Relaxed structures: Fe4Co4Ni5

One point defect at a time was put into Fe4Co4Ni5: Fe vacancy; Co vacancy; Ni vacancy (next to 4 Fe and 8 Ni). The perfect cell has 26 atoms. Its lattice was held, and the atoms relaxed.

Fe4Co4Ni5 (I4/m), spin-polarized, relaxed in r2SCAN:
{"group": "I4/m", "cell": {"a": 8.972, "c": 3.562}, "sites": [["Co", "8h", 0.0815, 0.6097, 0], ["Fe", "8h", 0.1448, 0.2307, 0], ["Ni", "2a", 0, 0, 0], ["Ni", "8h", 0.0428, 0.8113, 0.5]]}

A neutral Fe vacancy in Fe4Co4Ni5 (I4/m), 26-atom cell, spin-polarized, relaxed in r2SCAN:
25
Lattice="-4.4861 4.4861 1.781 4.4861 4.4861 1.781 0 0 -7.1239" pbc="T T T"
Ni 0.432 1.707 -5.372
Fe 2.437 3.157 -5.397
Co -1.053 3.793 -5.345
Fe -1.249 2.068 -3.572
Co 0.743 3.525 -3.581
Ni -2.793 4.093 -3.578
Ni 2.804 4.869 -3.557
Co -0.769 5.46 -3.619
Fe 1.288 6.885 -3.548
Ni 0.417 1.713 -1.759
Co -0.989 3.762 -1.783
Co 0.98 5.199 -1.784
Fe -2.429 5.772 -1.783
Ni -0.415 7.257 -1.776
Fe 2.394 3.137 -1.718
Fe -1.29 2.063 0.006
Co 0.711 3.536 0.023
Ni -2.794 4.101 0.013
Ni 2.808 4.872 -0.004
Fe 1.321 6.906 -0.016
Ni -0.009 8.958 -0.005
Co -0.784 5.486 0.067
Ni -4.444 4.502 1.783
Co 0.988 5.216 1.784
Ni -0.371 7.266 1.777

A neutral Fe vacancy in Fe4Co4Ni5 (I4/m), 26-atom cell, spin-polarized, relaxed in PBEsol:
25
Lattice="-4.4548 4.4548 1.7473 4.4548 4.4548 1.7473 0 0 -6.9893" pbc="T T T"
Ni 0.369 1.714 -5.265
Fe 2.406 3.092 -5.297
Co -1.03 3.784 -5.241
Fe -1.291 2.052 -3.505
Co 0.713 3.459 -3.496
Ni -2.754 4.121 -3.517
Ni 2.756 4.79 -3.493
Co -0.708 5.44 -3.515
Fe 1.32 6.856 -3.489
Co -0.999 3.764 -1.751
Co 0.991 5.154 -1.75
Ni 0.361 1.706 -1.726
Fe 2.377 3.073 -1.685
Ni 4.442 4.452 -1.75
Fe -2.417 5.768 -1.749
Ni -0.367 7.204 -1.747
Fe -1.321 2.051 0.008
Co 0.677 3.47 0.005
Ni -2.751 4.126 0.024
Ni 2.755 4.802 -0.002
Co -0.697 5.451 0.016
Fe 1.344 6.889 -0.006
Ni -4.434 4.469 1.749
Ni -0.342 7.202 1.745
Co 1 5.149 1.751

A neutral Co vacancy in Fe4Co4Ni5 (I4/m), 26-atom cell, spin-polarized, relaxed in r2SCAN:
25
Lattice="-4.4861 4.4861 1.781 4.4861 4.4861 1.781 0 0 -7.1239" pbc="T T T"
Ni 0.41 1.698 -5.343
Fe 2.366 3.261 -5.336
Co -0.922 3.794 -5.343
Fe -1.298 2.085 -3.571
Co 0.735 3.547 -3.584
Ni -2.796 4.055 -3.581
Ni 2.815 4.891 -3.558
Co -0.761 5.464 -3.56
Fe 1.272 6.815 -3.618
Ni 0.001 8.958 -3.562
Ni 0.41 1.7 -1.781
Fe 2.419 3.203 -1.79
Co -0.985 3.76 -1.779
Ni -4.466 4.474 -1.78
Co 0.986 5.221 -1.781
Fe -2.415 5.783 -1.792
Ni -0.391 7.274 -1.793
Fe -1.269 2.066 0.008
Co 0.733 3.56 0.025
Ni -2.795 4.04 0.018
Ni 2.807 4.904 0
Co -0.77 5.475 -0.006
Fe 1.272 6.832 0.054
Fe -2.423 5.802 1.791
Ni -0.426 7.281 1.793

A neutral Co vacancy in Fe4Co4Ni5 (I4/m), 26-atom cell, spin-polarized, relaxed in PBEsol:
25
Lattice="-4.4548 4.4548 1.7473 4.4548 4.4548 1.7473 0 0 -6.9893" pbc="T T T"
Ni 0.357 1.706 -5.238
Fe 2.335 3.205 -5.236
Co -0.934 3.782 -5.247
Fe -1.332 2.061 -3.494
Co 0.69 3.486 -3.498
Ni -2.75 4.074 -3.506
Ni 2.767 4.814 -3.486
Co -0.718 5.46 -3.5
Fe 1.327 6.806 -3.544
Ni -0.003 8.902 -3.492
Ni 0.368 1.708 -1.75
Fe 2.417 3.13 -1.753
Co 0.993 5.151 -1.75
Fe -2.376 5.776 -1.763
Ni -0.341 7.208 -1.758
Co -1.012 3.752 -1.744
Ni -4.437 4.45 -1.748
Fe -1.319 2.034 0.001
Co 0.688 3.488 0.006
Ni -2.76 4.078 0.008
Ni 2.764 4.815 -0.007
Co -0.716 5.455 0.003
Fe 1.3 6.796 0.051
Fe -2.395 5.785 1.757
Ni -0.369 7.208 1.762

A neutral Ni vacancy (next to 4 Fe and 8 Ni) in Fe4Co4Ni5 (I4/m), 26-atom cell, spin-polarized, relaxed in r2SCAN:
{"group": "P-1", "cell": {"a": 6.59, "b": 6.59, "c": 7.124, "alpha": 74.32, "beta": 74.32, "gamma": 85.81}, "sites": [["Co", "2i", 0.3065, 0.4695, 0.8091], ["Co", "2i", 0.3104, 0.4738, 0.3016], ["Co", "2i", 0.4684, 0.6937, 0.9612], ["Co", "2i", 0.4741, 0.6896, 0.4577], ["Fe", "2i", 0.0793, 0.6407, 0.069], ["Fe", "2i", 0.0855, 0.6194, 0.5749], ["Fe", "2i", 0.3596, 0.0804, 0.8916], ["Fe", "2i", 0.3806, 0.0848, 0.3819], ["Ni", "1b", 0, 0, 0.5], ["Ni", "2i", 0.1461, 0.2306, 0.6506], ["Ni", "2i", 0.147, 0.235, 0.1603], ["Ni", "2i", 0.2312, 0.8529, 0.7242], ["Ni", "2i", 0.2335, 0.8547, 0.2328]]}

A neutral Ni vacancy (next to 4 Fe and 8 Ni) in Fe4Co4Ni5 (I4/m), 26-atom cell, spin-polarized, relaxed in PBEsol:
{"group": "P-1", "cell": {"a": 6.538, "b": 6.538, "c": 6.989, "alpha": 74.5, "beta": 74.5, "gamma": 85.9}, "sites": [["Co", "2i", 0.3087, 0.4638, 0.8084], ["Co", "2i", 0.3097, 0.4674, 0.3044], ["Co", "2i", 0.4632, 0.6915, 0.9618], ["Co", "2i", 0.4682, 0.6903, 0.4597], ["Fe", "2i", 0.0769, 0.6345, 0.0713], ["Fe", "2i", 0.082, 0.6165, 0.5762], ["Fe", "2i", 0.3656, 0.0776, 0.8907], ["Fe", "2i", 0.3833, 0.0813, 0.3825], ["Ni", "1b", 0, 0, 0.5], ["Ni", "2i", 0.1504, 0.2277, 0.6528], ["Ni", "2i", 0.1511, 0.2325, 0.1574], ["Ni", "2i", 0.2288, 0.8483, 0.7279], ["Ni", "2i", 0.2313, 0.8502, 0.2323]]}
